Relaxed structures: LiZnAs

Hydrostatic pressure was applied to LiZnAs. The atoms and the lattice relaxed at each pressure.

LiZnAs (F-43m), relaxed in PBEsol+U (VASP):
{"group": "F-43m", "cell": {"a": 5.861}, "sites": [["As", "4a", 0, 0, 0], ["Li", "4d", 0.25, 0.25, 0.75], ["Zn", "4c", 0.25, 0.25, 0.25]]}

LiZnAs (F-43m), relaxed in PBEsol+D3 (SIESTA):
{"group": "F-43m", "cell": {"a": 5.824}, "sites": [["As", "4a", 0, 0, 0], ["Li", "4d", 0.25, 0.25, 0.75], ["Zn", "4c", 0.25, 0.25, 0.25]]}

LiZnAs (F-43m), at 4 GPa, relaxed in PBEsol (GPAW):
{"group": "F-43m", "cell": {"a": 5.776}, "sites": [["As", "4a", 0, 0, 0], ["Li", "4d", 0.25, 0.25, 0.75], ["Zn", "4c", 0.25, 0.25, 0.25]]}

LiZnAs (F-43m), at 4 GPa, relaxed in PBEsol+U (VASP):
{"group": "F-43m", "cell": {"a": 5.747}, "sites": [["As", "4a", 0, 0, 0], ["Li", "4d", 0.25, 0.25, 0.75], ["Zn", "4c", 0.25, 0.25, 0.25]]}

LiZnAs (F-43m), at 4 GPa, relaxed in r2SCAN+rVV10 (VASP):
{"group": "F-43m", "cell": {"a": 5.775}, "sites": [["As", "4a", 0, 0, 0], ["Li", "4d", 0.25, 0.25, 0.75], ["Zn", "4c", 0.25, 0.25, 0.25]]}

LiZnAs (F-43m), at 4 GPa, relaxed in PBEsol+D3 (SIESTA):
{"group": "F-43m", "cell": {"a": 5.728}, "sites": [["As", "4a", 0, 0, 0], ["Li", "4d", 0.25, 0.25, 0.75], ["Zn", "4c", 0.25, 0.25, 0.25]]}

LiZnAs (F-43m), at 8 GPa, relaxed in PBEsol (GPAW):
{"group": "F-43m", "cell": {"a": 5.687}, "sites": [["As", "4a", 0, 0, 0], ["Li", "4d", 0.25, 0.25, 0.75], ["Zn", "4c", 0.25, 0.25, 0.25]]}

LiZnAs (F-43m), at 8 GPa, relaxed in PBEsol+U (VASP):
{"group": "F-43m", "cell": {"a": 5.657}, "sites": [["As", "4a", 0, 0, 0], ["Li", "4d", 0.25, 0.25, 0.75], ["Zn", "4c", 0.25, 0.25, 0.25]]}

LiZnAs (F-43m), at 8 GPa, relaxed in r2SCAN+rVV10 (VASP):
{"group": "F-43m", "cell": {"a": 5.687}, "sites": [["As", "4a", 0, 0, 0], ["Li", "4d", 0.25, 0.25, 0.75], ["Zn", "4c", 0.25, 0.25, 0.25]]}

LiZnAs (F-43m), at 8 GPa, relaxed in PBEsol+D3 (SIESTA):
{"group": "F-43m", "cell": {"a": 5.648}, "sites": [["As", "4a", 0, 0, 0], ["Li", "4d", 0.25, 0.25, 0.75], ["Zn", "4c", 0.25, 0.25, 0.25]]}

LiZnAs (F-43m), at 12 GPa, relaxed in PBEsol (GPAW):
{"group": "F-43m", "cell": {"a": 5.613}, "sites": [["As", "4a", 0, 0, 0], ["Li", "4d", 0.25, 0.25, 0.75], ["Zn", "4c", 0.25, 0.25, 0.25]]}

LiZnAs (F-43m), at 12 GPa, relaxed in PBEsol+U (VASP):
{"group": "F-43m", "cell": {"a": 5.583}, "sites": [["As", "4a", 0, 0, 0], ["Li", "4d", 0.25, 0.25, 0.75], ["Zn", "4c", 0.25, 0.25, 0.25]]}

LiZnAs (F-43m), at 12 GPa, relaxed in r2SCAN+rVV10 (VASP):
{"group": "F-43m", "cell": {"a": 5.615}, "sites": [["As", "4a", 0, 0, 0], ["Li", "4d", 0.25, 0.25, 0.75], ["Zn", "4c", 0.25, 0.25, 0.25]]}

LiZnAs (F-43m), at 12 GPa, relaxed in PBEsol+D3 (SIESTA):
{"group": "F-43m", "cell": {"a": 5.579}, "sites": [["As", "4a", 0, 0, 0], ["Li", "4d", 0.25, 0.25, 0.75], ["Zn", "4c", 0.25, 0.25, 0.25]]}

LiZnAs (F-43m), at 16 GPa, relaxed in PBEsol (GPAW):
{"group": "F-43m", "cell": {"a": 5.55}, "sites": [["As", "4a", 0, 0, 0], ["Li", "4d", 0.25, 0.25, 0.75], ["Zn", "4c", 0.25, 0.25, 0.25]]}

LiZnAs (F-43m), at 16 GPa, relaxed in PBEsol+U (VASP):
{"group": "F-43m", "cell": {"a": 5.519}, "sites": [["As", "4a", 0, 0, 0], ["Li", "4d", 0.25, 0.25, 0.75], ["Zn", "4c", 0.25, 0.25, 0.25]]}

LiZnAs (F-43m), at 16 GPa, relaxed in r2SCAN+rVV10 (VASP):
{"group": "F-43m", "cell": {"a": 5.554}, "sites": [["As", "4a", 0, 0, 0], ["Li", "4d", 0.25, 0.25, 0.75], ["Zn", "4c", 0.25, 0.25, 0.25]]}

LiZnAs (F-43m), at 16 GPa, relaxed in PBEsol+D3 (SIESTA):
{"group": "F-43m", "cell": {"a": 5.518}, "sites": [["As", "4a", 0, 0, 0], ["Li", "4d", 0.25, 0.25, 0.75], ["Zn", "4c", 0.25, 0.25, 0.25]]}
